Relaxed structures: Ca2YAu3

In Ca2YAu3, one Y atom in 4 was replaced by La, Er or Hf. All runs used one cell of 24 atoms, in which the atoms and the lattice relaxed.

Ca2YAu3 (C2/m), relaxed in r2SCAN:
{"group": "C2/m", "cell": {"a": 5.064, "b": 15.37, "c": 3.589, "beta": 90.12}, "sites": [["Au", "2d", 0, 0.5, 0.5], ["Au", "4h", 0, 0.157, 0.5], ["Ca", "4g", 0, 0.3311, 0], ["Y", "2a", 0, 0, 0]]}

Ca2YAu3 (C2/m), relaxed in PBEsol:
{"group": "C2/m", "cell": {"a": 5.017, "b": 15.213, "c": 3.554, "beta": 90.1}, "sites": [["Au", "2d", 0, 0.5, 0.5], ["Au", "4h", 0, 0.1567, 0.5], ["Ca", "4g", 0, 0.3309, 0], ["Y", "2a", 0, 0, 0]]}

La substituting for Y in Ca2YAu3 (C2/m), 1 in 4, relaxed in r2SCAN:
{"group": "C2/m", "cell": {"a": 8.841, "b": 15.422, "c": 8.831, "beta": 109.59}, "sites": [["Au", "4i", 0.1154, 0.5, 0.8727], ["Au", "4i", 0.1271, 0, 0.3847], ["Au", "8j", 0.1246, 0.3432, 0.3747], ["Au", "8j", 0.1295, 0.1614, 0.871], ["Ca", "4g", 0, 0.3307, 0], ["Ca", "4h", 0, 0.1695, 0.5], ["Ca", "8j", 0.2493, 0.331, 0.7479], ["La", "2a", 0, 0, 0], ["Y", "2d", 0, 0.5, 0.5], ["Y", "4i", 0.2491, 0.5, 0.2506]]}

La substituting for Y in Ca2YAu3 (C2/m), 1 in 4, relaxed in PBEsol:
{"group": "C2/m", "cell": {"a": 8.752, "b": 15.255, "c": 8.744, "beta": 109.57}, "sites": [["Au", "4i", 0.1154, 0.5, 0.873], ["Au", "4i", 0.1269, 0, 0.3848], ["Au", "8j", 0.1247, 0.3437, 0.3745], ["Au", "8j", 0.1292, 0.1611, 0.8714], ["Ca", "4g", 0, 0.3304, 0], ["Ca", "4h", 0, 0.17, 0.5], ["Ca", "8j", 0.2497, 0.331, 0.7482], ["La", "2a", 0, 0, 0], ["Y", "2d", 0, 0.5, 0.5], ["Y", "4i", 0.2497, 0.5, 0.2501]]}

La substituting for Y in Ca2YAu3 (C2/m), 1 in 4, relaxed in HSE06:
{"group": "C2/m", "cell": {"a": 8.901, "b": 15.561, "c": 8.887, "beta": 109.59}, "sites": [["Au", "4i", 0.1153, 0.5, 0.8729], ["Au", "4i", 0.1274, 0, 0.3847], ["Au", "8j", 0.1248, 0.3448, 0.3749], ["Au", "8j", 0.1295, 0.1599, 0.8709], ["Ca", "4g", 0, 0.3311, 0], ["Ca", "4h", 0, 0.169, 0.5], ["Ca", "8j", 0.2493, 0.3315, 0.7481], ["La", "2a", 0, 0, 0], ["Y", "2d", 0, 0.5, 0.5], ["Y", "4i", 0.249, 0.5, 0.2506]]}

La substituting for Y in Ca2YAu3 (C2/m), 1 in 4, relaxed in HISS:
{"group": "C2/m", "cell": {"a": 8.913, "b": 15.604, "c": 8.9, "beta": 109.62}, "sites": [["Au", "4i", 0.1148, 0.5, 0.8729], ["Au", "4i", 0.1275, 0, 0.3851], ["Au", "8j", 0.1248, 0.3453, 0.3748], ["Au", "8j", 0.1299, 0.1598, 0.8707], ["Ca", "4g", 0, 0.3311, 0], ["Ca", "4h", 0, 0.1689, 0.5], ["Ca", "8j", 0.2493, 0.3317, 0.748], ["La", "2a", 0, 0, 0], ["Y", "2d", 0, 0.5, 0.5], ["Y", "4i", 0.2491, 0.5, 0.2505]]}

Hf substituting for Y in Ca2YAu3 (C2/m), 1 in 4, relaxed in r2SCAN:
{"group": "C2/m", "cell": {"a": 8.731, "b": 15.379, "c": 8.709, "beta": 109.34}, "sites": [["Au", "4i", 0.123, 0, 0.3534], ["Au", "4i", 0.1471, 0.5, 0.8773], ["Au", "8j", 0.1169, 0.1491, 0.8814], ["Au", "8j", 0.1255, 0.3424, 0.3755], ["Ca", "4g", 0, 0.3324, 0], ["Ca", "4h", 0, 0.1654, 0.5], ["Ca", "8j", 0.2482, 0.3282, 0.7503], ["Hf", "2a", 0, 0, 0], ["Y", "2d", 0, 0.5, 0.5], ["Y", "4i", 0.2482, 0.5, 0.2503]]}

Hf substituting for Y in Ca2YAu3 (C2/m), 1 in 4, relaxed in PBEsol:
{"group": "C2/m", "cell": {"a": 8.652, "b": 15.225, "c": 8.636, "beta": 109.37}, "sites": [["Au", "4i", 0.1233, 0, 0.3534], ["Au", "4i", 0.1466, 0.5, 0.877], ["Au", "8j", 0.1172, 0.1491, 0.881], ["Au", "8j", 0.1254, 0.3427, 0.3759], ["Ca", "4g", 0, 0.3324, 0], ["Ca", "4h", 0, 0.1655, 0.5], ["Ca", "8j", 0.2481, 0.3278, 0.7503], ["Hf", "2a", 0, 0, 0], ["Y", "2d", 0, 0.5, 0.5], ["Y", "4i", 0.2479, 0.5, 0.2507]]}

Hf substituting for Y in Ca2YAu3 (C2/m), 1 in 4, relaxed in HSE06:
{"group": "C2/m", "cell": {"a": 8.791, "b": 15.504, "c": 8.765, "beta": 109.29}, "sites": [["Au", "4i", 0.1229, 0, 0.3532], ["Au", "4i", 0.1481, 0.5, 0.8769], ["Au", "8j", 0.1171, 0.148, 0.8817], ["Au", "8j", 0.1256, 0.344, 0.3749], ["Ca", "4g", 0, 0.3331, 0], ["Ca", "4h", 0, 0.165, 0.5], ["Ca", "8j", 0.2487, 0.3288, 0.7503], ["Hf", "2a", 0, 0, 0], ["Y", "2d", 0, 0.5, 0.5], ["Y", "4i", 0.2492, 0.5, 0.2497]]}

Hf substituting for Y in Ca2YAu3 (C2/m), 1 in 4, relaxed in HISS:
{"group": "C2/m", "cell": {"a": 8.801, "b": 15.531, "c": 8.771, "beta": 109.23}, "sites": [["Au", "4i", 0.123, 0, 0.3525], ["Au", "4i", 0.149, 0.5, 0.8767], ["Au", "8j", 0.1168, 0.1476, 0.8822], ["Au", "8j", 0.1255, 0.3443, 0.3748], ["Ca", "4g", 0, 0.3332, 0], ["Ca", "4h", 0, 0.1648, 0.5], ["Ca", "8j", 0.2487, 0.3288, 0.7503], ["Hf", "2a", 0, 0, 0], ["Y", "2d", 0, 0.5, 0.5], ["Y", "4i", 0.2492, 0.5, 0.2494]]}
